Relaxed structures: LuAuGe

In LuAuGe, every Lu atom was replaced by Sc, Y or La. Each began in the structure of LuAuGe, and the atoms and the lattice relaxed within its symmetry.

YAuGe (P63mc), held on the lattice of LuAuGe, relaxed in PBEsol (our DFT code):
{"group": "P6_3mc", "cell": {"a": 4.381, "c": 7.023}, "sites": [["Au", "2b", "1/3", "2/3", 0.7047], ["Ge", "2b", "1/3", "2/3", 0.285], ["Y", "2a", 0, 0, 0.493]]}

YAuGe (P63mc), held on the lattice of LuAuGe, relaxed in PBE (VASP):
{"group": "P6_3mc", "cell": {"a": 4.447, "c": 7.172}, "sites": [["Au", "2b", "1/3", "2/3", 0.7043], ["Ge", "2b", "1/3", "2/3", 0.2857], ["Y", "2a", 0, 0, 0.4927]]}

YAuGe (P63mc), held on the lattice of LuAuGe, relaxed in r2SCAN (our DFT code):
{"group": "P6_3mc", "cell": {"a": 4.395, "c": 7.151}, "sites": [["Au", "2b", "1/3", "2/3", 0.7055], ["Ge", "2b", "1/3", "2/3", 0.2851], ["Y", "2a", 0, 0, 0.4921]]}
